Relaxed structures: BeZn6S4Te3

One point defect at a time was put into BeZn6S4Te3: Zn vacancy (site 2 of 6); Te vacancy (next to 2 Be and 2 Zn); Be interstitial. The perfect cell has 28 atoms. Its lattice was held, and the atoms relaxed.

BeZn6S4Te3 (Cm), relaxed in r2SCAN:
{"group": "Cm", "cell": {"a": 28.396, "b": 3.993, "c": 5.617, "beta": 101.03}, "sites": [["Be", "2a", 0.4405, 0, 0.4068], ["S", "2a", 0.0035, 0.5, 0.2653], ["S", "2a", 0.0701, 0, 0.8311], ["S", "2a", 0.1364, 0.5, 0.3936], ["S", "2a", 0.2824, 0.5, 0.5305], ["Te", "2a", 0.2112, 0, 0.9666], ["Te", "2a", 0.3632, 0, 0.1158], ["Te", "2a", 0.4336, 0.5, 0.6506], ["Zn", "2a", 0.0039, 0, 0.0288], ["Zn", "2a", 0.0705, 0.5, 0.5965], ["Zn", "2a", 0.1347, 0, 0.16], ["Zn", "2a", 0.2098, 0.5, 0.6737], ["Zn", "2a", 0.2872, 0, 0.3119], ["Zn", "2a", 0.353, 0.5, 0.8188]]}

BeZn6S4Te3 (Cm), relaxed in PBEsol:
{"group": "Cm", "cell": {"a": 28.19, "b": 3.962, "c": 5.576, "beta": 101.03}, "sites": [["Be", "2a", 0.4406, 0, 0.407], ["S", "2a", 0.0036, 0.5, 0.2653], ["S", "2a", 0.07, 0, 0.8307], ["S", "2a", 0.1363, 0.5, 0.3934], ["S", "2a", 0.2823, 0.5, 0.5302], ["Te", "2a", 0.2113, 0, 0.9671], ["Te", "2a", 0.3636, 0, 0.1167], ["Te", "2a", 0.4335, 0.5, 0.65], ["Zn", "2a", 0.0038, 0, 0.0296], ["Zn", "2a", 0.0704, 0.5, 0.5969], ["Zn", "2a", 0.1346, 0, 0.16], ["Zn", "2a", 0.2096, 0.5, 0.6729], ["Zn", "2a", 0.2875, 0, 0.3121], ["Zn", "2a", 0.3529, 0.5, 0.8181]]}

BeZn6S4Te3 (Cm), relaxed in r2SCAN+D3(BJ):
{"group": "Cm", "cell": {"a": 28.238, "b": 3.97, "c": 5.584, "beta": 101.02}, "sites": [["Be", "2a", 0.4406, 0, 0.4069], ["S", "2a", 0.0035, 0.5, 0.2653], ["S", "2a", 0.0701, 0, 0.8308], ["S", "2a", 0.1362, 0.5, 0.3934], ["S", "2a", 0.2823, 0.5, 0.5303], ["Te", "2a", 0.2112, 0, 0.9667], ["Te", "2a", 0.3633, 0, 0.1161], ["Te", "2a", 0.4337, 0.5, 0.6507], ["Zn", "2a", 0.0039, 0, 0.0295], ["Zn", "2a", 0.0705, 0.5, 0.5971], ["Zn", "2a", 0.1347, 0, 0.1602], ["Zn", "2a", 0.2097, 0.5, 0.673], ["Zn", "2a", 0.2873, 0, 0.3118], ["Zn", "2a", 0.353, 0.5, 0.8181]]}

A neutral Zn vacancy (site 2 of 6) in BeZn6S4Te3 (Cm), 28-atom cell, relaxed in r2SCAN:
27
Lattice="1.1307 -3.9931 -5.502 1.1307 3.9931 -5.502 13.1037 -1.9965 5.4655" pbc="T T T"
Zn 7.421 -2.061 -6.916
Te 3.254 -0.001 -6.673
Zn 11.67 -1.994 -6.15
S 7.339 0 -5.699
Zn 15.338 -1.999 -5.503
Zn 5.171 0 -4.86
S 11.333 -0.002 -4.865
Zn 9.089 0 -4.132
Te 4.544 -2.113 -3.388
Te 4.555 2.122 -3.393
Zn 12.866 -3.991 -3.037
Zn 12.851 -0.004 -3.037
Be 2.22 -1.97 -2.608
Be 2.235 1.966 -2.609
Te 8.697 -2.027 -2.53
Te 8.71 2.028 -2.528
S 12.588 -2 -1.734
Zn 6.282 -1.93 -1.41
Te 2.352 0 -1.091
Zn 10.516 -1.999 -0.647
S 6.17 0.003 -0.148
Zn 14.081 -1.998 0.105
S 10.238 0.002 0.624
Zn 7.973 0.001 1.241
S 13.852 -4.006 1.381
S 13.865 0.009 1.382
S 11.478 -1.995 3.758

A neutral Zn vacancy (site 2 of 6) in BeZn6S4Te3 (Cm), 28-atom cell, relaxed in PBEsol:
27
Lattice="1.1225 -3.9621 -5.4623 1.1225 3.9621 -5.4623 13.0089 -1.9811 5.426" pbc="T T T"
Zn 2.245 -0.001 -10.885
Zn 7.346 -2.042 -6.879
Te 3.24 -0.001 -6.62
Zn 11.591 -1.977 -6.108
S 7.28 -0.001 -5.658
Zn 5.13 -0.001 -4.797
S 11.252 -0.003 -4.828
Zn 9.023 0 -4.108
Te 4.504 -2.147 -3.394
Te 4.515 2.156 -3.399
Zn 12.775 -3.959 -3.014
Zn 12.765 -0.004 -3.011
Be 2.216 -1.957 -2.579
Be 2.23 1.953 -2.582
Te 8.62 -2.018 -2.511
Te 8.637 2.018 -2.508
S 12.501 -1.984 -1.719
Zn 6.214 -1.92 -1.411
Te 2.39 0.002 -1.061
Zn 10.438 -1.986 -0.643
S 6.075 0.002 -0.143
Zn 13.985 -1.983 0.113
S 10.157 0.002 0.618
Zn 7.9 0.001 1.208
S 13.759 -3.976 1.377
S 13.77 0.012 1.377
S 11.411 -1.979 3.736

A neutral Zn vacancy (site 2 of 6) in BeZn6S4Te3 (Cm), 28-atom cell, relaxed in r2SCAN+D3(BJ):
27
Lattice="1.1243 -3.9701 -5.4699 1.1243 3.9701 -5.4699 13.0313 -1.985 5.4339" pbc="T T T"
Zn 7.369 -2.048 -6.88
Te 3.237 -0.002 -6.63
Zn 11.609 -1.982 -6.112
S 7.298 0 -5.664
Zn 15.266 -1.988 -5.471
Zn 5.142 -0.001 -4.822
S 11.273 -0.003 -4.834
Zn 9.042 0 -4.109
Te 4.522 -2.128 -3.385
Te 4.534 2.139 -3.392
Zn 12.795 -3.966 -3.016
Zn 12.784 -0.005 -3.015
Be 2.215 -1.964 -2.592
Be 2.231 1.958 -2.595
Te 8.642 -2.015 -2.511
Te 8.658 2.017 -2.509
S 12.518 -1.988 -1.723
Zn 6.235 -1.919 -1.403
Te 2.36 0 -1.085
Zn 10.455 -1.988 -0.639
S 6.107 0.004 -0.141
Zn 14.002 -1.987 0.11
S 10.177 0.003 0.623
Zn 7.918 0.002 1.228
S 13.778 -3.986 1.373
S 13.789 0.012 1.374
S 11.422 -1.984 3.737

A neutral Te vacancy (next to 2 Be and 2 Zn) in BeZn6S4Te3 (Cm), 28-atom cell, relaxed in r2SCAN:
27
Lattice="1.1307 -3.9931 -5.502 1.1307 3.9931 -5.502 13.1037 -1.9965 5.4655" pbc="T T T"
Zn 7.521 -1.937 -6.873
Zn 11.657 -1.993 -6.115
Zn 1.482 -0.003 -5.611
S 7.253 0.005 -5.647
Zn 15.21 -2 -5.382
Zn 3.855 -0.002 -5.04
S 11.375 -0.001 -4.835
Zn 9.056 -0.002 -4.189
Te 4.607 -1.984 -3.347
Te 4.581 1.992 -3.349
Zn 12.875 -3.991 -2.996
Zn 12.867 -0.006 -3.004
Be 2.312 -1.746 -2.81
Be 2.297 1.743 -2.809
Te 8.828 -1.972 -2.49
Te 8.743 1.976 -2.519
S 12.772 -1.998 -1.666
Zn 6.442 -2.05 -1.37
Te 2.14 -0.002 -1.153
Zn 10.65 -2.001 -0.584
S 6.262 0.003 -0.178
Zn 4.1 0.001 0.633
S 10.261 0.001 0.673
S 13.878 -4.024 1.409
Zn 8.005 0.003 1.43
S 13.871 0.022 1.405
S 11.479 -1.999 3.794

A neutral Te vacancy (next to 2 Be and 2 Zn) in BeZn6S4Te3 (Cm), 28-atom cell, relaxed in PBEsol:
27
Lattice="1.1225 -3.9621 -5.4623 1.1225 3.9621 -5.4623 13.0089 -1.9811 5.426" pbc="T T T"
Zn 7.457 -1.918 -6.822
Zn 11.576 -1.976 -6.07
S 7.152 0.005 -5.592
Zn 1.456 -0.003 -5.544
Zn 15.109 -1.984 -5.342
Zn 3.85 -0.005 -5.044
S 11.279 0.001 -4.802
Zn 8.973 -0.002 -4.165
Te 4.578 -1.961 -3.324
Te 4.557 1.964 -3.329
Zn 12.789 -3.961 -2.976
Zn 12.772 -0.004 -2.987
Be 2.297 -1.748 -2.771
Be 2.286 1.749 -2.766
Te 8.757 -1.957 -2.471
Te 8.676 1.961 -2.497
S 12.682 -1.981 -1.66
Zn 6.386 -2.039 -1.36
Te 2.137 -0.002 -1.136
Zn 10.575 -1.986 -0.584
S 6.228 0.003 -0.18
Zn 4.084 0 0.637
S 10.191 0 0.665
S 13.777 -3.977 1.386
Zn 7.955 0.003 1.415
S 13.777 0.009 1.382
S 11.401 -1.983 3.764

A neutral Te vacancy (next to 2 Be and 2 Zn) in BeZn6S4Te3 (Cm), 28-atom cell, relaxed in r2SCAN+D3(BJ):
27
Lattice="1.1243 -3.9701 -5.4699 1.1243 3.9701 -5.4699 13.0313 -1.985 5.4339" pbc="T T T"
Zn 7.462 -1.925 -6.832
Zn 11.589 -1.979 -6.075
Zn 1.515 -0.004 -5.596
S 7.156 0.005 -5.606
Zn 15.124 -1.988 -5.341
Zn 3.905 -0.005 -5.066
S 11.293 0.002 -4.804
Zn 8.975 -0.002 -4.164
Te 4.579 -1.967 -3.326
Te 4.555 1.971 -3.331
Zn 12.811 -3.97 -2.977
Zn 12.792 -0.003 -2.989
Be 2.294 -1.745 -2.777
Be 2.283 1.746 -2.772
Te 8.775 -1.964 -2.468
Te 8.685 1.968 -2.497
S 12.715 -1.985 -1.659
Zn 6.394 -2.039 -1.363
Te 2.128 -0.002 -1.134
Zn 10.602 -1.99 -0.58
S 6.23 0.003 -0.174
Zn 4.081 -0.001 0.639
S 10.208 0 0.669
S 13.802 -3.985 1.392
Zn 7.967 0.003 1.419
S 13.802 0.008 1.389
S 11.414 -1.987 3.773

A neutral Be interstitial in BeZn6S4Te3 (Cm), 28-atom cell, relaxed in r2SCAN:
29
Lattice="1.1307 -3.9931 -5.502 1.1307 3.9931 -5.502 13.1037 -1.9965 5.4655" pbc="T T T"
Zn 5.465 -1.966 -6.999
Te 3.307 -0.112 -6.828
Be 7.593 -2.156 -6.358
Zn 11.594 -2.074 -6.073
S 7.592 -0.133 -5.552
Zn 15.204 -1.974 -5.528
Zn 5.392 -3.603 -5.104
Zn 5.373 -0.112 -4.84
S 11.418 -0.056 -4.786
Te 4.391 2.128 -4.058
Zn 9.239 0.003 -3.908
Te 4.716 -1.976 -3.176
Zn 12.867 -4.054 -3.036
Zn 12.917 -0.051 -2.997
Be 2.15 1.988 -2.96
Be 2.319 -2.022 -2.646
Te 8.874 -2.088 -2.444
Te 8.535 1.9 -2.303
S 12.647 -2.07 -1.748
Te 2.075 0.077 -1.408
Zn 6.556 -2.098 -1.3
Zn 10.619 -2.074 -0.55
Zn 14.148 -2.091 0.031
S 6.522 -0.105 -0.017
S 10.251 -0.099 0.691
S 13.744 -0.024 1.17
S 13.918 -4.043 1.366
Zn 8.121 -0.189 1.623
S 11.386 -2.038 3.745

A neutral Be interstitial in BeZn6S4Te3 (Cm), 28-atom cell, relaxed in PBEsol:
29
Lattice="1.1225 -3.9621 -5.4623 1.1225 3.9621 -5.4623 13.0089 -1.9811 5.426" pbc="T T T"
Zn 5.429 -1.943 -6.95
Te 3.275 -0.114 -6.776
Be 7.556 -2.126 -6.329
Zn 11.515 -2.053 -6.026
Zn 15.097 -1.96 -5.473
S 7.542 -0.133 -5.513
Zn 5.353 -3.58 -5.065
Zn 5.322 -0.139 -4.831
S 11.342 -0.053 -4.751
Te 4.339 2.102 -4.052
Zn 9.182 0.01 -3.884
Te 4.669 -1.972 -3.148
Zn 12.775 -4.022 -3.007
Zn 12.83 -0.048 -2.966
Be 2.139 1.971 -2.933
Be 2.301 -2.011 -2.614
Te 8.807 -2.067 -2.43
Te 8.472 1.892 -2.286
S 12.559 -2.053 -1.733
Te 2.069 0.074 -1.388
Zn 6.5 -2.086 -1.294
Zn 10.544 -2.056 -0.546
Zn 14.041 -2.074 0.047
S 6.471 -0.098 -0.033
S 10.179 -0.095 0.683
S 13.637 -0.025 1.166
S 13.816 -4.012 1.367
Zn 8.063 -0.183 1.599
S 11.31 -2.02 3.722

A neutral Be interstitial in BeZn6S4Te3 (Cm), 28-atom cell, relaxed in r2SCAN+D3(BJ):
29
Lattice="1.1243 -3.9701 -5.4699 1.1243 3.9701 -5.4699 13.0313 -1.985 5.4339" pbc="T T T"
Zn 5.424 -1.952 -6.956
Te 3.287 -0.108 -6.782
Be 7.543 -2.155 -6.324
Zn 11.521 -2.064 -6.04
Zn 15.114 -1.957 -5.495
S 7.55 -0.141 -5.523
Zn 5.372 -3.57 -5.074
Zn 5.345 -0.109 -4.808
S 11.359 -0.059 -4.761
Te 4.375 2.126 -4.035
Zn 9.193 0.003 -3.89
Te 4.685 -1.96 -3.149
Zn 12.8 -4.03 -3.015
Zn 12.848 -0.05 -2.975
Be 2.141 1.982 -2.946
Be 2.305 -2.007 -2.624
Te 8.825 -2.078 -2.432
Te 8.474 1.884 -2.293
S 12.582 -2.059 -1.74
Te 2.058 0.081 -1.398
Zn 6.517 -2.094 -1.292
Zn 10.564 -2.065 -0.548
Zn 14.07 -2.078 0.039
S 6.493 -0.114 -0.017
S 10.201 -0.1 0.683
S 13.667 -0.02 1.159
S 13.839 -4.019 1.362
Zn 8.087 -0.195 1.614
S 11.317 -2.025 3.719
